Relaxed structures from a DFT study of interstitial Ta in BN (F-43m)

They can include metastable forms and reference structures, such as a clean host or a free molecule. Learned potentials proposed many of the starting structures, and made any amorphous part.

A periodic cell (B64N64Ta, charge +1), relaxed in r2SCAN with forces of up to 0.27 eV/Å left:
129
Lattice="-7.2194 0 7.2194 0 7.2194 7.2194 -7.2194 7.2194 0" pbc="T T T"
B -5.405 5.406 0.034
B -7.198 7.199 0.017
B -1.75 1.752 0.058
B -3.517 3.519 0.127
B -3.594 1.793 1.826
B -5.404 3.603 1.819
B -1.792 3.595 1.826
B -7.21 5.408 1.815
B -3.602 5.405 1.819
B -9.013 7.198 1.832
B -5.407 7.211 1.815
B -7.196 9.014 1.832
N -2.696 2.697 2.723
N -4.506 4.507 2.712
N -6.307 6.308 2.716
N -8.108 8.11 2.728
B -7.205 3.603 3.622
B -3.603 3.605 3.618
B -8.988 5.403 3.622
B -5.407 5.408 3.619
B -7.21 7.211 3.62
B -3.601 7.207 3.622
B -9.018 9.02 3.62
B -5.402 8.989 3.622
N -4.514 2.707 4.51
N -6.311 4.507 4.519
N -2.706 4.516 4.51
N -8.117 6.308 4.521
N -4.506 6.313 4.519
N -9.941 8.114 4.51
N -6.307 8.118 4.521
N -8.112 9.943 4.511
B -7.201 1.794 5.434
B -3.614 1.804 5.412
B -5.408 3.605 5.424
B -1.803 3.615 5.412
B -7.206 5.405 5.425
B -3.603 5.41 5.424
B -9.025 7.223 5.404
B -5.404 7.207 5.425
B -1.792 7.202 5.434
B -7.221 9.027 5.404
B -8.896 3.516 5.509
B -3.515 8.898 5.509
B -10.503 5.2 5.736
B -5.2 10.507 5.733
N -6.302 2.697 6.33
N -4.514 4.516 6.32
N -6.324 6.325 6.309
N -2.696 6.304 6.33
N -11.734 8.115 6.304
N -8.133 8.134 6.295
N -9.933 9.934 6.31
N -8.114 11.736 6.304
N -8.076 4.489 6.356
N -9.879 6.328 6.362
N -4.487 8.078 6.356
N -6.326 9.881 6.362
B -7.2 3.595 7.237
B -3.613 3.615 7.223
B -5.426 5.427 7.206
B -10.841 7.223 7.219
B -7.237 7.239 7.19
B -3.594 7.202 7.237
B -12.625 9.019 7.228
B -9.038 9.039 7.206
B -7.221 10.843 7.219
B -9.018 12.627 7.228
B -8.988 5.401 7.258
B -5.4 8.989 7.257
N -6.359 4.527 8.087
N -11.722 6.308 8.124
N -8.156 6.341 8.087
N -4.526 6.361 8.087
N -13.518 8.11 8.137
N -9.946 8.134 8.109
N -6.34 8.158 8.087
N -11.733 9.94 8.129
N -8.133 9.948 8.109
N -9.938 11.735 8.129
N -6.307 11.724 8.124
N -8.109 13.519 8.137
N -8.09 2.686 8.155
N -9.888 4.489 8.166
N -2.685 8.092 8.155
N -4.488 9.89 8.166
B -7.298 5.443 8.948
B -5.442 7.3 8.948
B -5.456 3.648 8.984
B -3.647 5.457 8.984
B -9.055 7.238 9.007
B -10.841 9.025 9.022
B -7.236 9.057 9.007
B -9.023 10.842 9.022
N -6.505 6.507 9.739
N -11.931 11.932 9.707
N -8.16 4.527 9.883
N -9.935 6.325 9.919
N -11.722 8.117 9.935
N -8.157 8.159 9.901
N -4.525 8.161 9.883
N -9.877 9.879 9.915
N -6.324 9.936 9.919
N -8.116 11.723 9.935
N -13.511 9.947 9.953
N -9.946 13.513 9.953
B -5.747 5.745 10.566
B -7.261 3.653 10.789
B -9.042 5.428 10.82
B -7.303 7.305 10.804
B -3.652 7.263 10.79
B -8.986 8.988 10.844
B -5.426 9.043 10.82
B -10.497 10.498 11.05
N -13.76 11.959 11.518
N -11.957 13.76 11.52
Ta -11.813 11.812 11.642
N -8.162 6.365 11.721
N -6.363 8.164 11.721
N -9.888 8.077 11.756
N -11.607 9.726 11.847
N -8.075 9.889 11.756
N -9.724 11.608 11.848
B -7.264 5.461 12.601
B -5.46 7.265 12.601
N -13.514 13.516 13.52
N -8.091 8.093 13.561
N -9.851 9.852 13.611
N -11.608 11.609 13.729

A periodic cell (B64N64Ta, charge -3), relaxed in r2SCAN with forces of up to 0.18 eV/Å left:
129
Lattice="-7.2194 0 7.2194 0 7.2194 7.2194 -7.2194 7.2194 0" pbc="T T T"
B -3.532 3.59 0.072
B -3.61 1.83 1.783
B -5.417 3.627 1.793
B -7.205 5.406 1.807
B -9.004 7.217 1.804
N -2.704 2.71 2.703
N -4.508 4.518 2.701
N -6.307 6.306 2.701
N -8.109 8.118 2.701
B -3.597 0.061 3.571
B -1.816 1.794 3.61
B -7.223 3.613 3.612
B -3.612 3.617 3.597
B -0.072 3.579 3.61
B -5.411 5.415 3.598
B -7.207 7.212 3.605
B -5.418 8.942 3.607
B -9 5.436 3.664
N -4.514 2.712 4.506
N -6.313 4.515 4.514
N -2.719 4.514 4.505
N -8.089 6.349 4.52
N -4.51 6.318 4.511
N -9.921 8.136 4.507
N -6.335 8.092 4.506
N -8.178 9.881 4.508
B -7.209 1.801 5.414
B -5.412 3.61 5.416
B -1.839 3.605 5.425
B -7.205 5.425 5.427
B -3.609 5.42 5.415
B -0.099 5.425 5.396
B -5.415 7.225 5.413
B -9.005 7.253 5.429
B -10.836 9.014 5.417
B -7.252 8.989 5.415
B -3.587 8.952 5.439
B -8.95 3.601 5.462
B -6.049 11.06 5.748
B -10.47 5.334 5.767
N -6.303 2.706 6.317
N -4.514 4.519 6.319
N -6.314 6.332 6.317
N -2.714 6.326 6.317
N -11.731 8.115 6.304
N -8.131 8.128 6.321
N -4.51 8.114 6.326
N -9.948 9.924 6.322
N -8.228 11.743 6.346
N -8.056 4.512 6.364
N -9.826 6.438 6.397
N -6.433 9.807 6.366
B -5.644 12.219 6.839
B -8.992 1.79 7.224
B -7.197 3.614 7.233
B -5.415 5.438 7.214
B -1.831 5.412 7.232
B -7.224 7.241 7.219
B -3.611 7.242 7.205
B -12.625 9.008 7.216
B -9.034 9.036 7.235
B -5.426 9.041 7.199
B -10.834 10.831 7.233
B -7.245 10.84 7.228
B -8.974 5.431 7.271
B -10.832 7.219 7.264
N -8.093 2.698 8.13
N -6.34 4.528 8.099
N -8.112 6.339 8.132
N -4.508 6.381 8.065
N -13.515 8.105 8.111
N -9.915 8.144 8.122
N -2.692 8.125 8.117
N -6.326 8.156 8.102
N -11.73 9.934 8.127
N -8.159 9.936 8.14
N -4.508 9.932 8.113
N -9.934 11.739 8.128
N -8.109 13.528 8.117
N -9.845 4.504 8.188
N -11.636 6.388 8.19
N -6.348 11.698 8.159
B -8.996 3.614 9.045
B -5.43 3.672 9.009
B -10.823 5.449 9.006
B -7.245 5.432 9.017
B -3.601 5.464 8.976
B -12.578 7.178 8.99
B -9.026 7.235 9.029
B -5.431 7.287 8.973
B -14.411 9.015 9.024
B -10.83 8.985 9.003
B -7.234 9.05 9.018
B -9.033 10.835 9.037
N -11.854 11.97 9.675
N -6.431 6.42 9.841
N -8.129 4.513 9.919
N -9.904 6.321 9.94
N -11.734 8.087 9.906
N -8.12 8.138 9.924
N -4.509 8.188 9.872
N -9.866 9.842 9.88
N -13.527 9.928 9.934
N -6.323 9.94 9.921
N -8.134 11.731 9.945
N -9.907 13.555 9.922
B -5.324 5.774 10.476
B -9.026 5.424 10.823
B -10.814 7.212 10.824
B -7.252 7.249 10.818
B -8.989 8.988 10.84
B -5.421 9.044 10.81
B -10.798 10.345 10.803
N -11.817 13.76 11.522
N -8.159 6.341 11.713
N -9.881 8.08 11.746
N -6.341 8.155 11.713
N -11.643 9.593 11.662
N -8.1 9.915 11.737
Ta -11.779 11.676 11.749
N -13.878 11.637 11.799
N -9.682 11.839 11.94
B -9.011 7.21 12.634
B -5.427 7.224 12.579
N -8.097 8.107 13.537
N -13.552 13.523 13.467
N -9.878 9.893 13.555
N -11.408 11.832 13.791
B -14.395 14.408 14.421

A periodic cell (B64N64Ta, charge +1), relaxed in r2SCAN with forces of up to 0.19 eV/Å left:
129
Lattice="-7.2194 0 7.2194 0 7.2194 7.2194 -7.2194 7.2194 0" pbc="T T T"
B -5.421 3.597 1.829
B -3.622 5.396 1.837
N -8.018 8.22 2.562
N -2.709 2.742 2.676
N -4.52 4.499 2.732
N -6.276 6.309 2.676
B -6.933 7.404 3.349
B -1.616 2.084 3.35
B -3.61 3.602 3.627
B -5.417 5.408 3.628
N -6.124 8.242 4.428
N -7.996 10.113 4.428
N -4.501 2.68 4.515
N -6.339 4.518 4.514
N -2.697 4.51 4.507
N -4.508 6.321 4.507
N -8.4 6.053 4.683
N -10.185 7.837 4.683
Ta -8.21 8.025 4.705
B -6.856 9.382 5.207
B -5.413 3.606 5.409
B -1.793 3.641 5.415
B -7.284 5.367 5.449
B -3.602 5.416 5.411
B -9.536 6.702 5.396
B -5.377 7.225 5.415
B -10.871 8.953 5.449
N -6.311 2.708 6.303
N -4.504 4.514 6.295
N -6.345 6.34 6.287
N -2.699 6.319 6.311
N -4.503 8.126 6.317
N -9.898 9.893 6.287
N -6.253 9.984 6.348
N -8.112 11.735 6.317
N -8.141 4.468 6.357
N -11.77 8.097 6.357
N -10.088 6.149 6.503
N -8.167 8.071 6.583
B -7.215 0.003 7.214
B -9.015 1.803 7.215
B -5.408 1.807 7.205
B -7.211 3.61 7.205
B -3.592 3.606 7.191
B -5.413 5.426 7.191
B -1.801 5.418 7.217
B -3.601 7.218 7.217
B -5.399 9.013 7.24
B -7.224 10.839 7.24
B -3.617 10.799 7.245
B -5.439 12.621 7.246
B -9.045 5.349 7.286
B -10.888 7.193 7.286
B -7.223 7.203 7.28
B -9.036 9.014 7.28
N -8.104 2.729 8.089
N -6.303 4.531 8.087
N -8.133 6.287 8.143
N -4.508 6.322 8.1
N -13.509 8.134 8.088
N -9.951 8.105 8.143
N -6.301 8.121 8.138
N -2.698 8.122 8.124
N -11.707 9.934 8.087
N -8.116 9.937 8.138
N -4.511 9.909 8.142
N -9.915 11.73 8.1
N -6.328 11.726 8.143
N -8.115 13.54 8.124
N -9.942 4.48 8.156
N -11.757 6.296 8.156
B -7.145 1.873 8.926
B -9.013 3.635 8.997
B -5.373 3.645 8.969
B -7.209 5.427 9.005
B -3.603 5.416 8.996
B -12.603 7.226 8.997
B -9.03 7.208 9.034
B -5.408 7.221 9.02
B -1.801 7.217 9.001
B -10.81 9.028 9.005
B -7.215 9.023 9.034
B -3.607 9.008 9.033
B -9.017 10.83 9.019
B -7.229 12.631 9.033
N -8.102 4.545 9.892
N -9.93 6.308 9.934
N -6.314 6.321 9.909
N -11.692 8.136 9.892
N -8.122 8.116 9.924
N -4.512 8.11 9.929
N -9.916 9.924 9.909
N -6.319 9.919 9.94
N -13.473 9.984 9.859
N -11.715 11.742 9.895
N -8.128 11.726 9.929
N -9.927 13.531 9.916
B -7.134 3.719 10.748
B -12.518 9.104 10.747
B -9.015 5.422 10.824
B -5.422 5.412 10.804
B -10.816 7.223 10.824
B -7.215 7.218 10.822
B -3.687 7.15 10.819
B -9.02 9.022 10.822
B -5.413 9.012 10.836
B -10.825 10.816 10.804
B -7.226 10.825 10.836
B -9.088 12.551 10.819
N -8.116 6.316 11.726
N -9.922 8.121 11.727
N -6.318 8.111 11.732
N -8.127 9.92 11.732
N -11.692 9.952 11.711
N -9.989 11.66 11.727
N -13.505 11.765 11.711
N -11.798 13.468 11.727
B -7.214 5.422 12.63
B -9.018 7.219 12.63
B -10.815 9.024 12.63
B -7.216 9.022 12.63
B -9.042 10.799 12.644
B -12.593 10.864 12.626
B -10.931 12.526 12.647
B -12.658 14.416 12.644
N -8.118 8.12 13.533
N -9.933 9.911 13.547
N -13.546 13.524 13.547
N -11.763 11.695 13.564

A periodic cell (B64N64Ta, charge -1), relaxed in r2SCAN with forces of up to 0.28 eV/Å left:
129
Lattice="-7.2194 0 7.2194 0 7.2194 7.2194 -7.2194 7.2194 0" pbc="T T T"
B -5.414 3.605 1.822
B -3.614 5.404 1.811
N -8.037 8.202 2.524
N -2.758 2.753 2.63
N -6.265 6.261 2.631
N -4.516 4.502 2.712
B -1.665 2.148 3.339
B -6.869 7.355 3.341
B -5.404 1.792 3.614
B -7.226 3.614 3.614
B -3.619 3.609 3.608
B -5.409 5.399 3.608
N -6.054 8.062 4.316
N -8.179 10.183 4.314
N -4.503 2.687 4.506
N -6.332 4.516 4.506
N -2.727 4.533 4.497
N -4.486 6.292 4.497
N -8.361 6.062 4.63
N -10.175 7.878 4.629
Ta -8.12 8.117 4.628
B -9.423 6.815 5.334
B -5.411 3.607 5.403
B -1.805 3.635 5.362
B -7.292 5.389 5.429
B -3.608 5.41 5.395
B -5.383 7.214 5.363
B -1.804 7.214 5.409
B -10.85 8.946 5.429
B -3.614 9.021 5.41
B -5.415 10.823 5.415
B -7.217 12.623 5.41
B -7.151 9.084 5.948
N -6.311 2.708 6.298
N -8.138 4.476 6.343
N -4.507 4.511 6.297
N -6.34 6.337 6.292
N -2.704 6.314 6.307
N -11.761 8.1 6.343
N -4.509 8.123 6.313
N -9.901 9.897 6.291
N -8.114 11.728 6.312
N -10.036 6.202 6.448
N -6.233 10.004 6.433
N -8.004 8.232 6.684
B -5.404 1.801 7.199
B -7.218 3.615 7.2
B -3.595 3.599 7.191
B -5.419 5.423 7.191
B -1.802 5.41 7.21
B -3.608 7.215 7.211
B -3.616 10.813 7.228
B -5.425 12.622 7.228
B -9.04 5.382 7.252
B -10.855 7.198 7.252
B -7.194 7.205 7.314
B -9.032 9.043 7.313
B -5.368 9.016 7.279
B -7.222 10.87 7.279
N -8.11 2.732 8.076
N -9.937 4.5 8.125
N -6.308 4.524 8.091
N -11.737 6.301 8.126
N -8.124 6.301 8.134
N -4.509 6.315 8.105
N -13.506 8.128 8.076
N -9.936 8.114 8.134
N -2.706 8.12 8.112
N -11.714 9.93 8.09
N -4.498 9.917 8.143
N -9.922 11.729 8.105
N -6.321 11.74 8.143
N -8.118 13.532 8.112
N -6.265 8.113 8.184
N -8.125 9.973 8.184
B -7.161 1.857 8.938
B -9.023 3.644 8.982
B -5.392 3.626 8.989
B -7.215 5.427 9.003
B -3.606 5.412 9.005
B -12.594 7.216 8.982
B -9.024 7.214 9.024
B -5.395 7.213 9.042
B -1.795 7.224 9.002
B -10.811 9.024 9.003
B -3.613 9.013 9.025
B -9.024 10.843 9.042
B -7.225 12.626 9.025
B -7.207 9.03 9.054
N -8.108 4.561 9.87
N -9.925 6.313 9.918
N -6.314 6.31 9.921
N -11.677 8.13 9.871
N -8.12 8.118 9.93
N -4.512 8.108 9.925
N -9.927 9.924 9.921
N -6.311 9.927 9.943
N -13.494 9.963 9.877
N -11.727 11.73 9.906
N -8.129 11.726 9.925
N -9.93 13.527 9.905
B -7.177 3.68 10.779
B -9.02 5.42 10.81
B -10.818 7.218 10.81
B -7.214 7.21 10.825
B -3.669 7.166 10.821
B -9.027 9.024 10.825
B -12.557 9.061 10.779
B -10.844 10.81 10.824
B -12.647 12.613 10.824
B -9.072 12.569 10.821
N -8.12 6.312 11.724
N -9.926 8.118 11.725
N -6.317 8.112 11.729
N -11.724 9.933 11.727
N -8.126 9.921 11.73
N -13.525 11.732 11.727
N -9.987 11.663 11.726
N -11.795 13.47 11.726
B -7.216 9.022 12.628
B -9.046 10.809 12.636
B -10.895 12.562 12.648
B -12.648 14.412 12.636
N -8.12 8.118 13.527
N -9.936 9.912 13.539
N -11.76 11.698 13.548
N -13.545 13.521 13.539
B -7.214 7.217 14.429
B -9.021 9.024 14.43

A periodic cell (B140N140Ta, charge +3), relaxed in r2SCAN with forces of up to 0.18 eV/Å left:
281
Lattice="0 -10.829 -7.2194 10.829 7.2194 0 7.2194 0 10.829" pbc="T T T"
N 0.914 -9.918 -6.314
N 2.702 -8.13 -6.298
N 9.971 -4.467 -6.317
B 3.568 -9.053 -5.373
B 1.8 -7.219 -5.406
B 7.225 -5.328 -5.358
B 9.035 -3.584 -5.406
B 10.833 -1.799 -5.415
B 5.323 -7.239 -5.315
N 2.69 -9.939 -4.491
N 0.903 -8.12 -4.509
N 2.708 -6.317 -4.507
N 6.312 -6.318 -4.509
N 4.511 -4.512 -4.511
N 8.12 -4.463 -4.468
N 6.312 -2.707 -4.512
N 9.931 -2.699 -4.51
N 4.452 -8.134 -4.445
B 1.795 -9.021 -3.6
B 3.58 -7.218 -3.572
B 7.203 -7.207 -3.589
B 1.815 -5.414 -3.613
B 5.402 -5.404 -3.594
B 9.022 -5.391 -3.584
B 3.608 -3.609 -3.606
B 7.214 -3.586 -3.584
B 10.828 -3.604 -3.609
B 5.406 -1.813 -3.611
B 9.024 -1.808 -3.611
B 10.836 -0.005 -3.613
N 8.12 0.844 -2.76
N 2.694 -8.121 -2.689
N 6.314 -8.122 -2.7
N 4.507 -6.313 -2.697
N 8.114 -6.311 -2.709
N 2.709 -4.513 -2.707
N 6.311 -4.508 -2.7
N 9.925 -4.502 -2.7
N 4.508 -2.712 -2.707
N 8.12 -2.696 -2.693
N 11.728 -2.7 -2.709
N 6.311 -0.915 -2.709
N 9.932 -0.912 -2.71
N 11.745 0.895 -2.712
B 3.609 -9.015 -1.796
B 5.411 -7.212 -1.794
B 9.009 -7.217 -1.811
B 3.609 -5.411 -1.796
B 7.21 -5.409 -1.797
B 10.82 -5.406 -1.817
B 1.814 -3.611 -1.808
B 5.408 -3.612 -1.798
B 9.019 -3.603 -1.795
B 12.638 -3.583 -1.825
B 3.605 -1.818 -1.806
B 7.215 -1.814 -1.797
B 10.833 -1.809 -1.801
B 5.403 -0.04 -1.807
B 9.041 -0.045 -1.814
B 12.638 -0.004 -1.794
B 7.285 1.68 -1.835
B 10.872 1.792 -1.825
N 8.347 2.5 -1.162
N 4.515 -8.116 -0.899
N 8.125 -8.119 -0.902
N 2.706 -6.316 -0.896
N 6.317 -6.314 -0.898
N 9.908 -6.311 -0.922
N 4.51 -4.512 -0.896
N 8.117 -4.508 -0.9
N 11.728 -4.473 -0.935
N 2.704 -2.714 -0.901
N 6.313 -2.71 -0.896
N 9.926 -2.702 -0.896
N 13.543 -2.698 -0.907
N 0.905 -0.904 -0.906
N 4.502 -0.92 -0.897
N 8.127 -0.913 -0.894
N 11.742 -0.915 -0.894
N 6.321 0.843 -0.876
N 9.982 0.846 -0.914
N 11.734 2.704 -0.905
N 9.93 4.511 -0.908
B 12.651 -5.307 -0.102
B 5.425 -9.01 -0.002
B 3.613 -7.214 0.005
B 7.22 -7.215 0.003
B 5.413 -5.414 0.006
B 9.009 -5.408 -0.002
B 3.608 -3.616 0.004
B 7.214 -3.612 0.006
B 10.821 -3.59 0
B 14.463 -3.573 -0.024
B 1.799 -1.819 -0.001
B 5.407 -1.824 0.008
B 9.025 -1.814 0.01
B 12.645 -1.802 0.003
B 3.569 -0.056 0.014
B 7.219 -0.051 0.015
B 10.862 -0.032 0.009
B 9.146 1.703 -0.026
B 12.641 1.803 0.005
B 10.847 3.615 -0.011
B 9.084 5.498 0.008
B 5.303 1.632 0.131
Ta 7.388 3.302 0.19
N 11.648 -6.215 0.786
N 6.324 -8.115 0.902
N 4.513 -6.316 0.907
N 8.127 -6.315 0.904
N 2.705 -4.515 0.907
N 6.318 -4.514 0.908
N 9.913 -4.495 0.901
N 13.558 -4.476 0.869
N 4.508 -2.716 0.91
N 8.119 -2.708 0.909
N 11.734 -2.703 0.904
N 15.353 -2.694 0.896
N 2.683 -0.934 0.911
N 6.313 -0.923 0.922
N 9.928 -0.905 0.911
N 13.539 -0.9 0.906
N 8.107 0.908 0.897
N 11.732 0.901 0.908
N 9.916 2.721 0.89
N 11.725 4.506 0.904
N 4.439 0.785 0.965
N 8.267 4.751 1.051
N 6.055 2.463 1.161
B 7.228 -9.015 1.8
B 5.417 -7.215 1.806
B 9.026 -7.218 1.804
B 3.612 -5.417 1.808
B 7.22 -5.415 1.808
B 10.789 -5.369 1.807
B 5.415 -3.618 1.81
B 9.014 -3.602 1.809
B 12.635 -3.582 1.803
B 16.268 -3.581 1.788
B 3.6 -1.829 1.815
B 7.22 -1.821 1.817
B 10.831 -1.805 1.815
B 14.446 -1.792 1.803
B 1.799 -0.007 1.812
B 9.04 -0.018 1.829
B 12.64 0 1.812
B 10.841 1.793 1.821
B 12.635 3.602 1.807
B 10.851 5.431 1.811
B 5.39 -0.07 1.851
B 7.171 1.698 1.942
B 9.093 3.673 1.881
N 6.328 -9.917 2.702
N 8.131 -8.12 2.706
N 6.32 -6.317 2.71
N 9.947 -6.325 2.702
N 4.512 -4.516 2.712
N 8.128 -4.516 2.71
N 11.72 -4.497 2.703
N 15.354 -4.496 2.696
N 6.321 -2.717 2.716
N 9.926 -2.704 2.711
N 13.539 -2.702 2.705
N 4.503 -0.938 2.735
N 8.125 -0.907 2.714
N 11.732 -0.901 2.71
N 15.344 -0.9 2.709
N 9.925 0.903 2.71
N 13.537 0.902 2.712
N 8.104 2.72 2.704
N 11.728 2.704 2.711
N 9.962 4.528 2.749
N 13.53 4.501 2.715
N 11.735 6.318 2.716
N 6.301 0.83 2.784
B 7.245 -10.805 3.607
B 9.023 -9.025 3.613
B 7.223 -7.219 3.607
B 10.81 -7.231 3.645
B 5.417 -5.417 3.609
B 9.027 -5.414 3.612
B 12.582 -5.367 3.626
B 7.227 -3.615 3.612
B 10.819 -3.593 3.615
B 14.439 -3.591 3.605
B 5.421 -1.825 3.622
B 9.03 -1.808 3.616
B 12.633 -1.798 3.612
B 16.249 -1.799 3.604
B 3.607 -0.009 3.622
B 10.834 -0.007 3.617
B 14.44 0 3.61
B 9.034 1.794 3.623
B 12.636 1.798 3.61
B 10.846 3.609 3.63
B 14.441 3.602 3.609
B 12.639 5.413 3.612
B 7.224 -0.038 3.652
B 5.392 1.79 3.657
N 8.13 -6.32 4.509
N 11.734 -6.331 4.518
N 6.323 -4.517 4.514
N 9.936 -4.514 4.509
N 13.533 -4.507 4.504
N 4.518 -2.717 4.517
N 8.132 -2.71 4.512
N 11.731 -2.703 4.513
N 15.342 -2.709 4.507
N 6.325 -0.923 4.532
N 9.93 -0.901 4.515
N 13.535 -0.902 4.513
N 17.15 -0.903 4.509
N 4.507 0.895 4.531
N 8.127 0.902 4.517
N 11.729 0.902 4.513
N 15.34 0.902 4.516
N 9.923 2.707 4.511
N 13.536 2.705 4.516
N 11.739 4.514 4.523
N 13.539 6.319 4.514
B 7.232 -5.418 5.405
B 10.82 -5.406 5.428
B 5.435 -3.609 5.402
B 9.036 -3.61 5.409
B 12.623 -3.597 5.421
B 7.236 -1.811 5.416
B 10.829 -1.803 5.417
B 14.436 -1.809 5.408
B 5.428 0.001 5.419
B 9.03 -0.003 5.419
B 12.627 -0.005 5.411
B 16.246 -0.007 5.405
B 7.223 1.806 5.422
B 10.82 1.795 5.406
B 14.435 1.799 5.408
B 12.636 3.607 5.4
B 14.462 5.432 5.392
N 8.143 -4.515 6.3
N 6.336 -2.71 6.31
N 9.932 -2.707 6.315
N 8.132 -0.901 6.317
N 11.73 -0.902 6.319
N 15.338 -0.917 6.303
N 6.325 0.907 6.317
N 9.931 0.903 6.319
N 13.528 0.908 6.323
N 17.154 0.894 6.306
N 11.723 2.712 6.31
N 15.346 2.705 6.318
N 13.553 4.532 6.3
N 15.357 6.324 6.311
B 7.263 -3.612 7.187
B 9.034 -1.805 7.216
B 7.235 0.009 7.213
B 10.823 -0.011 7.216
B 14.431 -0.037 7.192
B 9.025 1.804 7.218
B 12.585 1.784 7.193
B 16.27 1.786 7.19
B 10.784 3.608 7.167
B 14.516 3.664 7.156
B 16.288 5.438 7.19
N 8.132 -2.707 8.116
N 6.332 -0.893 8.114
N 9.93 -0.904 8.121
N 8.13 0.907 8.12
N 11.734 0.899 8.13
N 9.943 2.714 8.125
N 17.207 2.699 8.064
N 13.5 2.755 8.122
N 15.379 4.522 8.097
B 12.779 4.067 8.527
B 16.349 3.602 8.93
B 14.521 5.495 8.95
B 7.239 -1.795 9.011
B 9.023 -0.006 9.02
B 10.813 1.774 9.028
B 13.031 3.046 9.669
N 13.462 4.583 9.802
N 9.919 0.886 9.931
N 11.696 2.589 10.048
